Relaxed structures: HfSiC2

One point defect at a time was put into HfSiC2: Si-on-C antisite (next to 1 Hf and 3 Si); Hf vacancy. The perfect cell has 32 atoms. Its lattice was held, and the atoms relaxed.

A neutral Si-on-C antisite (next to 1 Hf and 3 Si) in HfSiC2 (P63mc), 32-atom cell, relaxed in PBEsol (VASP):
{"group": "P3m1", "cell": {"a": 6.691, "c": 10.712}, "sites": [["C", "1a", 0, 0, 0.9753], ["C", "1b", "1/3", "2/3", 0.7615], ["C", "1c", "2/3", "1/3", 0.2578], ["C", "3d", 0.0021, 0.5011, 0.9884], ["C", "3d", 0.0028, 0.5014, 0.4741], ["C", "3d", 0.1638, 0.3276, 0.2573], ["C", "3d", 0.3571, 0.1785, 0.7663], ["Hf", "1a", 0, 0, 0.1824], ["Hf", "1a", 0, 0, 0.7603], ["Hf", "3d", 0.0007, 0.5004, 0.1938], ["Hf", "3d", 0.0017, 0.5008, 0.6829], ["Si", "1a", 0, 0, 0.5176], ["Si", "1b", "1/3", "2/3", 0.9354], ["Si", "1c", "2/3", "1/3", 0.4281], ["Si", "3d", 0.178, 0.3559, 0.4287], ["Si", "3d", 0.352, 0.176, 0.9382]]}

A neutral Hf vacancy in HfSiC2 (P63mc), 32-atom cell, relaxed in PBEsol (VASP):
{"group": "P3m1", "cell": {"a": 6.691, "c": 10.712}, "sites": [["C", "1a", 0, 0, 0.2647], ["C", "1b", "1/3", "2/3", 0.4708], ["C", "1b", "1/3", "2/3", 0.9877], ["C", "1c", "2/3", "1/3", 0.7641], ["C", "3d", 0.1662, 0.3323, 0.7652], ["C", "3d", 0.3337, 0.1668, 0.985], ["C", "3d", 0.334, 0.167, 0.4836], ["C", "3d", 0.5004, 0.0007, 0.2631], ["Hf", "1b", "1/3", "2/3", 0.1942], ["Hf", "3d", 0.3322, 0.1661, 0.1923], ["Hf", "3d", 0.3338, 0.1669, 0.6908], ["Si", "1a", 0, 0, 0.4368], ["Si", "1c", "2/3", "1/3", 0.9367], ["Si", "3d", 0.0004, 0.5002, 0.4369], ["Si", "3d", 0.1698, 0.3397, 0.9366]]}
